Relaxed structures: SrGeF6

Films of SrGeF6 were cut with (001) or (110) faces. Each has the bulk's composition, and bare surfaces. Indices refer to the conventional cell of the ordered crystal (Fm-3m). The in-plane lattice was held at the bulk's, and all atoms relaxed.

SrGeF6 (Fm-3m), relaxed in r2SCAN+rVV10:
{"group": "Fm-3m", "cell": {"a": 8.382}, "sites": [["F", "24e", 0, 0, 0.2857], ["Ge", "4b", 0, 0, 0.5], ["Sr", "4a", 0, 0, 0]]}

The (001) surface of SrGeF6 (Fm-3m), 12.6 Å film, relaxed in HSE06:
24
Lattice="5.9584 0 0 0 5.9584 0 0 0 25.0221" pbc="T T F"
F 0 0 6.523
Ge 0 0 8.259
F 1.287 1.287 8.315
F 4.671 1.287 8.315
F 1.287 4.671 8.315
F 4.671 4.671 8.315
Sr 2.979 2.979 8.371
F 0 0 10.073
F 2.979 2.979 10.715
Sr 0 0 12.511
F 1.71 1.71 12.511
F 4.249 1.71 12.511
Ge 2.979 2.979 12.511
F 1.71 4.249 12.511
F 4.249 4.249 12.511
F 2.979 2.979 14.307
F 0 0 14.95
F 1.287 1.287 16.707
F 4.671 1.287 16.707
Sr 2.979 2.979 16.651
F 1.287 4.671 16.707
F 4.671 4.671 16.707
Ge 0 0 16.763
F 0 0 18.499

The (001) surface of SrGeF6 (Fm-3m), 12.6 Å film, relaxed in PBEsol:
24
Lattice="5.9417 0 0 0 5.9417 0 0 0 25.0221" pbc="T T F"
F 0 0 6.525
Ge 0 0 8.271
F 1.296 1.296 8.329
F 4.646 1.296 8.329
F 1.296 4.646 8.329
F 4.646 4.646 8.329
Sr 2.971 2.971 8.383
F 0 0 10.097
F 2.971 2.971 10.704
Sr 0 0 12.511
F 1.693 1.693 12.511
F 4.248 1.693 12.511
Ge 2.971 2.971 12.511
F 1.693 4.248 12.511
F 4.248 4.248 12.511
F 2.971 2.971 14.318
F 0 0 14.925
Sr 2.971 2.971 16.639
F 1.296 1.296 16.693
F 4.646 1.296 16.693
F 1.296 4.646 16.693
F 4.646 4.646 16.693
Ge 0 0 16.751
F 0 0 18.498

The (001) surface of SrGeF6 (Fm-3m), 12.6 Å film, relaxed in r2SCAN:
24
Lattice="5.9475 0 0 0 5.9475 0 0 0 25.0221" pbc="T T F"
F 0 0 6.534
Ge 0 0 8.273
F 1.287 1.287 8.329
F 4.661 1.287 8.329
F 1.287 4.661 8.329
F 4.661 4.661 8.329
Sr 2.974 2.974 8.373
F 0 0 10.087
F 2.974 2.974 10.713
Sr 0 0 12.511
F 1.704 1.704 12.511
F 4.244 1.704 12.511
Ge 2.974 2.974 12.511
F 1.704 4.244 12.511
F 4.244 4.244 12.511
F 2.974 2.974 14.309
F 0 0 14.935
Sr 2.974 2.974 16.649
Ge 0 0 16.749
F 1.287 1.287 16.693
F 4.661 1.287 16.693
F 1.287 4.661 16.693
F 4.661 4.661 16.693
F 0 0 18.488

The (001) surface of SrGeF6 (Fm-3m), 12.6 Å film, relaxed in r2SCAN+rVV10:
24
Lattice="5.9272 0 0 0 5.9272 0 0 0 25.0221" pbc="T T F"
F 0 0 6.556
Ge 0 0 8.294
F 1.285 1.285 8.352
F 4.642 1.285 8.352
Sr 2.964 2.964 8.381
F 1.285 4.642 8.352
F 4.642 4.642 8.352
F 0 0 10.104
F 2.964 2.964 10.714
Sr 0 0 12.511
F 1.695 1.695 12.511
F 4.232 1.695 12.511
Ge 2.964 2.964 12.511
F 1.695 4.232 12.511
F 4.232 4.232 12.511
F 2.964 2.964 14.308
F 0 0 14.918
Sr 2.964 2.964 16.641
Ge 0 0 16.728
F 1.285 1.285 16.67
F 4.642 1.285 16.67
F 1.285 4.642 16.67
F 4.642 4.642 16.67
F 0 0 18.466

The (110) surface of SrGeF6 (Fm-3m), 8.9 Å film, relaxed in HSE06:
24
Lattice="5.9584 0 0 0 8.4265 0 0 0 21.5009" pbc="T T F"
F 1.697 0 6.575
F 4.262 0 6.575
Ge 2.979 0 7.746
F 2.979 1.883 7.81
F 2.979 6.544 7.81
Sr 2.979 4.213 7.9
F 1.746 0 9.09
F 4.212 0 9.09
F 1.266 4.213 9.466
F 4.693 4.213 9.466
Sr 0 0 10.75
F 0 2.443 10.75
Ge 0 4.213 10.75
F 0 5.983 10.75
F 1.266 4.213 12.035
F 4.693 4.213 12.035
F 1.746 0 12.411
F 4.212 0 12.411
Sr 2.979 4.213 13.6
F 2.979 1.883 13.691
F 2.979 6.544 13.691
Ge 2.979 0 13.755
F 1.697 0 14.926
F 4.262 0 14.926

The (110) surface of SrGeF6 (Fm-3m), 8.9 Å film, relaxed in PBEsol:
24
Lattice="5.9417 0 0 0 8.4028 0 0 0 21.5009" pbc="T T F"
F 1.677 0 6.575
F 4.265 0 6.575
Ge 2.971 0 7.75
F 2.971 1.897 7.815
F 2.971 6.506 7.815
Sr 2.971 4.201 7.906
F 1.731 0 9.107
F 4.21 0 9.107
F 1.273 4.201 9.457
F 4.669 4.201 9.457
Sr 0 0 10.75
F 0 2.421 10.75
Ge 0 4.201 10.75
F 0 5.982 10.75
F 1.273 4.201 12.044
F 4.669 4.201 12.044
F 1.731 0 12.394
F 4.21 0 12.394
Sr 2.971 4.201 13.595
F 2.971 1.897 13.686
F 2.971 6.506 13.686
Ge 2.971 0 13.751
F 1.677 0 14.926
F 4.265 0 14.926

The (110) surface of SrGeF6 (Fm-3m), 8.9 Å film, relaxed in r2SCAN:
24
Lattice="5.9475 0 0 0 8.4111 0 0 0 21.5009" pbc="T T F"
F 1.689 0 6.582
F 4.259 0 6.582
Ge 2.974 0 7.754
F 2.974 1.878 7.822
F 2.974 6.533 7.822
Sr 2.974 4.206 7.893
F 1.74 0 9.099
F 4.208 0 9.099
F 1.267 4.206 9.466
F 4.68 4.206 9.466
Sr 0 0 10.75
F 0 2.434 10.75
Ge 0 4.206 10.75
F 0 5.977 10.75
F 1.267 4.206 12.034
F 4.68 4.206 12.034
F 1.74 0 12.402
F 4.208 0 12.402
Sr 2.974 4.206 13.608
Ge 2.974 0 13.747
F 2.974 1.878 13.679
F 2.974 6.533 13.679
F 1.689 0 14.919
F 4.259 0 14.919

The (110) surface of SrGeF6 (Fm-3m), 8.9 Å film, relaxed in r2SCAN+rVV10:
24
Lattice="5.9272 0 0 0 8.3824 0 0 0 21.5009" pbc="T T F"
F 1.679 0 6.593
F 4.248 0 6.593
Ge 2.964 0 7.765
F 2.964 1.874 7.837
F 2.964 6.508 7.837
Sr 2.964 4.191 7.892
F 1.732 0 9.108
F 4.196 0 9.108
F 1.267 4.191 9.467
F 4.66 4.191 9.467
Sr 0 0 10.75
F 0 2.422 10.75
Ge 0 4.191 10.75
F 0 5.96 10.75
F 1.267 4.191 12.034
F 4.66 4.191 12.034
F 1.732 0 12.393
F 4.196 0 12.393
Sr 2.964 4.191 13.609
Ge 2.964 0 13.736
F 2.964 1.874 13.664
F 2.964 6.508 13.664
F 1.679 0 14.907
F 4.248 0 14.907
